Cd2MnSn2 (Imma)

The starting structure is that of Li2CuSn2 (I41/amd), with Cu replaced by Mn, and Li replaced by Cd.

Method
VASP relaxed the atoms and the lattice in PBE, with PBE PAW potentials (Mn_pv, Cd, Sn_d), a 520 eV cutoff, Gaussian smearing of 0.1 eV and 6×6×1 k-points along the computed cell's own vectors. The spins are collinear and spin–orbit coupling is left out, so no moment has an orbital part. An atom's moment is the part within a sphere round it, so the atoms' moments needn't add up to the cell's. In a test, such moments on V to Ni lay typically 0.2 to 0.4 μB from measured ordered moments. In a test, a search of spin orders like the one below ended with antiparallel spins for three in four known antiferromagnets, and with parallel ones for seven in eight ferromagnets.

Computing times, on virtual CPUs of a shared server
Method | k-points | Work | Runs | Total CPU time
PBE (VASP) | 6×6×1 | 1 cell of 20 atoms, relaxed | 10 | 13 h
A total includes any relaxation, mostly from another method's geometry, and further runs for band edges, spin states, other properties or references, whose cells and meshes can differ.

A machine-learned potential finds that the relaxed structure, once disturbed, distorts and gains about 9 meV per atom or more. The relaxed crystal lies within 0.1 Å of the higher symmetry I41/amd. In a test of crystals so near a higher symmetry, about one in twenty had stopped over 1 meV per atom short of its minimum. The PBE formation energy is against the pure elements, each relaxed by the same method, and has no fitted corrections. In a test on known compounds, such values lay typically 0.05 eV per atom from measured enthalpies, and over 0.18 in one case of ten.

Results
Property | Method and value
Net spin moment of the 20-atom cell | PBE gives 0.00 μB
Formation energy | PBE gives 0.161 eV/atom
Volume | PBE gives 23.92 Å³ per atom

In PBE the state given has antiparallel spins that cancel, and no gap or one of under 0.1 eV. Its spins started with sizes of 4 μB on Mn. The cell was doubled to hold this order. The crystal was first relaxed from a start with parallel spins, and two other patterns of signs were then tried at that geometry. The lower lay 19 meV per atom of Mn below the first state, so it was relaxed in its turn and is the one given. The first had parallel spins, with a net moment of 12.69 μB for this cell. An order that wasn't tried may lie lower. The relaxation kept the symmetry of the atoms and their starting spins. Any distortions of under 0.02 Å were then averaged out. The crystal started in the space group I41/amd and ended in Imma. That change may belong to this one state at 0 K, and need not be seen in a sample.

As the formation energy is positive, the crystal is unstable against its elements in this method.

Structure
The crystal is orthorhombic (Imma). Its 20-atom cell in fractional coordinates:
a, b, c = 4.54, 4.513, 23.351 Å; α, β, γ = 90°, 90°, 90°
Mn 0 0.5 0.2497
Mn 0 0 0.0003
Mn 0.5 0 0.7497
Mn 0.5 0.5 0.5003
Cd 0 0 0.1786
Cd 0 0.5 0.4309
Cd 0 0.5 0.0714
Cd 0.5 0.5 0.3191
Cd 0.5 0.5 0.6786
Cd 0.5 0 0.9309
Cd 0.5 0 0.5714
Cd 0 0 0.8191
Sn 0.5 0.5 0.179
Sn 0.5 0 0.4288
Sn 0.5 0 0.071
Sn 0 0 0.3212
Sn 0 0 0.679
Sn 0 0.5 0.9288
Sn 0 0.5 0.571
Sn 0.5 0.5 0.8212

Spin moments in μB, in the same order of atoms:
PBE: 3.39 3.39 −3.39 −3.39 −0.01 0.02 −0.01 −0.02 0.01 −0.02 0.01 0.02 −0.05 0.04 −0.05 −0.04 0.05 −0.04 0.05 0.04